Relaxed structures: GeTe

Hydrostatic pressure was applied to GeTe. The atoms and the lattice relaxed at each pressure.

GeTe (R3m), relaxed in TPSS (VASP):
{"group": "R3m", "cell": {"a": 4.175, "c": 10.546}, "sites": [["Ge", "3a", 0, 0, 0.0059], ["Te", "3a", 0, 0, 0.5307]]}

GeTe (R3m), at 0.5 GPa, relaxed in r2SCAN (our DFT code):
{"group": "R3m", "cell": {"a": 4.177, "c": 10.927}, "sites": [["Ge", "3a", 0, 0, 0.9989], ["Te", "3a", 0, 0, 0.4645]]}

GeTe (R3m), at 0.5 GPa, relaxed in PBEsol (our DFT code):
{"group": "R3m", "cell": {"a": 4.151, "c": 10.416}, "sites": [["Ge", "3a", 0, 0, 0.007], ["Te", "3a", 0, 0, 0.5296]]}

GeTe (R3m), at 0.5 GPa, relaxed in TPSS (VASP):
{"group": "R3m", "cell": {"a": 4.165, "c": 10.493}, "sites": [["Ge", "3a", 0, 0, 0.0064], ["Te", "3a", 0, 0, 0.5302]]}

GeTe (R3m), at 0.5 GPa, relaxed in mBEEF (VASP):
{"group": "R3m", "cell": {"a": 4.148, "c": 10.51}, "sites": [["Ge", "3a", 0, 0, 0.9935], ["Te", "3a", 0, 0, 0.4699]]}

GeTe (R3m), at 0.5 GPa, relaxed in HSE06 (our DFT code):
{"group": "R3m", "cell": {"a": 4.169, "c": 10.811}, "sites": [["Ge", "3a", 0, 0, 0.9979], ["Te", "3a", 0, 0, 0.4655]]}

GeTe (R3m), at 1 GPa, relaxed in r2SCAN (our DFT code):
{"group": "R3m", "cell": {"a": 4.167, "c": 10.82}, "sites": [["Ge", "3a", 0, 0, 0.0019], ["Te", "3a", 0, 0, 0.5347]]}

GeTe (R3m), at 1 GPa, relaxed in PBEsol (our DFT code):
{"group": "R3m", "cell": {"a": 4.141, "c": 10.36}, "sites": [["Ge", "3a", 0, 0, 0.9924], ["Te", "3a", 0, 0, 0.471]]}

GeTe (R3m), at 1 GPa, relaxed in TPSS (VASP):
{"group": "R3m", "cell": {"a": 4.155, "c": 10.432}, "sites": [["Ge", "3a", 0, 0, 0.007], ["Te", "3a", 0, 0, 0.5296]]}

GeTe (R3m), at 1 GPa, relaxed in mBEEF (VASP):
{"group": "R3m", "cell": {"a": 4.139, "c": 10.462}, "sites": [["Ge", "3a", 0, 0, 0.0069], ["Te", "3a", 0, 0, 0.5297]]}

GeTe (R3m), at 1 GPa, relaxed in HSE06 (our DFT code):
{"group": "R3m", "cell": {"a": 4.159, "c": 10.724}, "sites": [["Ge", "3a", 0, 0, 0.9972], ["Te", "3a", 0, 0, 0.4662]]}

GeTe (R3m), at 1.5 GPa, relaxed in r2SCAN (our DFT code):
{"group": "R3m", "cell": {"a": 4.158, "c": 10.73}, "sites": [["Ge", "3a", 0, 0, 0.9973], ["Te", "3a", 0, 0, 0.4661]]}

GeTe (R3m), at 1.5 GPa, relaxed in TPSS (VASP):
{"group": "R3m", "cell": {"a": 4.145, "c": 10.373}, "sites": [["Ge", "3a", 0, 0, 0.9923], ["Te", "3a", 0, 0, 0.4711]]}

GeTe (R3m), at 1.5 GPa, relaxed in mBEEF (VASP):
{"group": "R3m", "cell": {"a": 4.13, "c": 10.409}, "sites": [["Ge", "3a", 0, 0, 0.0071], ["Te", "3a", 0, 0, 0.5295]]}

GeTe (R3m), at 1.5 GPa, relaxed in HSE06 (our DFT code):
{"group": "R3m", "cell": {"a": 4.149, "c": 10.648}, "sites": [["Ge", "3a", 0, 0, 0.0033], ["Te", "3a", 0, 0, 0.5333]]}

GeTe (R3m), at 2 GPa, relaxed in r2SCAN (our DFT code):
{"group": "R3m", "cell": {"a": 4.148, "c": 10.65}, "sites": [["Ge", "3a", 0, 0, 0.9966], ["Te", "3a", 0, 0, 0.4668]]}

GeTe (R3m), at 2 GPa, relaxed in PBEsol (our DFT code):
{"group": "R3m", "cell": {"a": 4.12, "c": 10.263}, "sites": [["Ge", "3a", 0, 0, 0.0087], ["Te", "3a", 0, 0, 0.5279]]}

GeTe (R3m), at 2 GPa, relaxed in TPSS (VASP):
{"group": "R3m", "cell": {"a": 4.135, "c": 10.328}, "sites": [["Ge", "3a", 0, 0, 0.9918], ["Te", "3a", 0, 0, 0.4716]]}

GeTe (R3m), at 2 GPa, relaxed in mBEEF (VASP):
{"group": "R3m", "cell": {"a": 4.133, "c": 10.284}, "sites": [["Ge", "3a", 0, 0, 0.0086], ["Te", "3a", 0, 0, 0.528]]}

GeTe (R3m), at 2 GPa, relaxed in HSE06 (our DFT code):
{"group": "R3m", "cell": {"a": 4.139, "c": 10.579}, "sites": [["Ge", "3a", 0, 0, 0.9961], ["Te", "3a", 0, 0, 0.4673]]}
